Relaxed structures: Nb2WMo2

A uniaxial stress strained Nb2WMo2 along [100]. Positive strain is tensile. Indices refer to the conventional cell of the ordered crystal (I4/mmm). The atoms and the rest of the lattice relaxed, so that the only stress is the imposed one.

Nb2WMo2 (I4/mmm), -1.5% uniaxial strain along [100], relaxed in PBE (VASP):
{"group": "Immm", "cell": {"a": 3.16, "b": 3.221, "c": 16.262}, "sites": [["Mo", "4i", 0, 0, 0.0972], ["Nb", "4i", 0, 0, 0.3034], ["W", "2c", 0, 0, 0.5]]}

Nb2WMo2 (I4/mmm), -3% uniaxial strain along [100], relaxed in PBE (VASP):
{"group": "Immm", "cell": {"a": 3.111, "b": 3.235, "c": 16.323}, "sites": [["Mo", "4i", 0, 0, 0.0971], ["Nb", "4i", 0, 0, 0.3034], ["W", "2c", 0, 0, 0.5]]}

Nb2WMo2 (I4/mmm), -4.5% uniaxial strain along [100], relaxed in PBE (VASP):
{"group": "Immm", "cell": {"a": 3.063, "b": 3.25, "c": 16.39}, "sites": [["Mo", "4i", 0, 0, 0.0971], ["Nb", "4i", 0, 0, 0.3034], ["W", "2c", 0, 0, 0.5]]}

Nb2WMo2 (I4/mmm), -4.5% uniaxial strain along [100], other dimensions held, relaxed in PBE (VASP):
{"group": "Immm", "cell": {"a": 3.063, "b": 3.208, "c": 16.198}, "sites": [["Mo", "4i", 0, 0, 0.0974], ["Nb", "4i", 0, 0, 0.3032], ["W", "2c", 0, 0, 0.5]]}
